Relaxed structures: NaZn4As3

The amount of Li in NaZn4As3 was varied, by putting it in place of one Zn atom (4-fold site) in cells of 32 and 8 atoms. In each cell the atoms and the lattice relaxed.

Li substituting for Zn (4-fold site) in NaZn4As3 (R-3m), 6.25% Li, relaxed in PBEsol (VASP):
{"group": "R3m", "cell": {"a": 8.195, "c": 32.7}, "sites": [["As", "3a", 0, 0, 0.0007], ["As", "3a", 0, 0, 0.2272], ["As", "3a", 0, 0, 0.778], ["As", "9b", 0.0026, 0.5013, 0.772], ["As", "9b", 0.0057, 0.5028, 0.2257], ["As", "9b", 0.1726, 0.3452, 0.3336], ["Li", "3a", 0, 0, 0.3043], ["Na", "3a", 0, 0, 0.499], ["Na", "9b", 0.1738, 0.3476, 0.8339], ["Zn", "3a", 0, 0, 0.0824], ["Zn", "3a", 0, 0, 0.7019], ["Zn", "3a", 0, 0, 0.9047], ["Zn", "9b", 0.0059, 0.503, 0.9152], ["Zn", "9b", 0.1687, 0.3373, 0.4229], ["Zn", "9b", 0.1719, 0.3438, 0.6333], ["Zn", "9b", 0.1758, 0.3516, 0.0307]]}

Li substituting for Zn (4-fold site) in NaZn4As3 (R-3m), 6.25% Li, relaxed in r2SCAN (VASP):
{"group": "R3m", "cell": {"a": 8.237, "c": 32.751}, "sites": [["As", "3a", 0, 0, 0.2241], ["As", "3a", 0, 0, 0.7743], ["As", "3a", 0, 0, 0.9981], ["As", "9b", 0.0092, 0.5046, 0.0007], ["As", "9b", 0.1682, 0.3364, 0.5611], ["As", "9b", 0.1694, 0.3387, 0.1073], ["Li", "3a", 0, 0, 0.6973], ["Na", "3a", 0, 0, 0.4998], ["Na", "9b", 0.0135, 0.5068, 0.4997], ["Zn", "3a", 0, 0, 0.099], ["Zn", "3a", 0, 0, 0.3003], ["Zn", "3a", 0, 0, 0.917], ["Zn", "9b", 0.0017, 0.5009, 0.9071], ["Zn", "9b", 0.0158, 0.5079, 0.6998], ["Zn", "9b", 0.0248, 0.5124, 0.3024], ["Zn", "9b", 0.1707, 0.3414, 0.4186]]}

Li substituting for Zn (4-fold site) in NaZn4As3 (R-3m), 25% Li, relaxed in PBEsol (VASP) (doubtful):
8
Lattice="-4.0686 0 0 2.0343 -3.5235 0 2.0343 1.1745 10.8446" pbc="T T T"
As 0 0 0.015
Zn 0 -2.349 0.905
Zn 0 0 2.724
As 0 -2.349 3.425
Na 2.034 -1.175 5.444
As 0 0 7.377
Zn 0 -2.349 8.183
Li 0 0 9.882

Li substituting for Zn (4-fold site) in NaZn4As3 (R-3m), 25% Li, relaxed in r2SCAN (VASP):
8
Lattice="-4.0917 0 0 2.0458 -3.5435 0 2.0458 1.1812 10.8371" pbc="T T T"
As 0 0 0.014
Zn 0 -2.362 0.886
Zn 0 0 2.776
As 0 -2.362 3.413
Na 2.046 -1.181 5.447
As 0 0 7.367
Zn 0 -2.362 8.148
Li 0 0 9.878
